Relaxed structures: Zr6Sn2O

In Zr6Sn2O, one Zr atom in 24 (13-fold site) was replaced by Ti or Hf. All runs used one cell of 36 atoms, in which the atoms and the lattice relaxed.

Zr6Sn2O (P4/mnc), relaxed in r2SCAN:
{"group": "P4/mnc", "cell": {"a": 6.133, "c": 9.603}, "sites": [["O", "2a", 0, 0, 0], ["Sn", "4d", 0, 0.5, 0.25], ["Zr", "4e", 0, 0, 0.249], ["Zr", "8h", 0.211, 0.2755, 0.5]]}

Ti substituting for Zr (13-fold site) in Zr6Sn2O (P4/mnc), 1 in 24, relaxed in r2SCAN:
{"group": "I4", "cell": {"a": 8.67, "c": 19.079}, "sites": [["O", "2a", 0, 0, 0.0061], ["O", "2a", 0, 0, 0.4996], ["O", "4b", 0, 0.5, 0.25], ["Sn", "8c", 0.2459, 0.2484, 0.1247], ["Sn", "8c", 0.2497, 0.7498, 0.375], ["Ti", "2a", 0, 0, 0.1255], ["Zr", "2a", 0, 0, 0.3748], ["Zr", "2a", 0, 0, 0.6244], ["Zr", "2a", 0, 0, 0.8766], ["Zr", "4b", 0, 0.5, 0.1253], ["Zr", "4b", 0, 0.5, 0.3743], ["Zr", "8c", 0.0303, 0.7582, 0.2481], ["Zr", "8c", 0.0304, 0.7445, 0.0007], ["Zr", "8c", 0.0307, 0.7428, 0.5002], ["Zr", "8c", 0.0318, 0.7564, 0.7497]]}

Hf substituting for Zr (13-fold site) in Zr6Sn2O (P4/mnc), 1 in 24, relaxed in r2SCAN:
{"group": "I4", "cell": {"a": 8.676, "c": 19.166}, "sites": [["Hf", "2a", 0, 0, 0.1254], ["O", "2a", 0, 0, 0.0025], ["O", "2a", 0, 0, 0.4998], ["O", "4b", 0, 0.5, 0.2501], ["Sn", "8c", 0.2488, 0.2497, 0.1248], ["Sn", "8c", 0.2499, 0.25, 0.875], ["Zr", "2a", 0, 0, 0.3752], ["Zr", "2a", 0, 0, 0.6245], ["Zr", "2a", 0, 0, 0.8761], ["Zr", "4b", 0, 0.5, 0.1254], ["Zr", "4b", 0, 0.5, 0.3744], ["Zr", "8c", 0.0318, 0.7431, 0.0001], ["Zr", "8c", 0.0319, 0.7434, 0.5], ["Zr", "8c", 0.0321, 0.757, 0.2494], ["Zr", "8c", 0.0324, 0.7568, 0.7499]]}
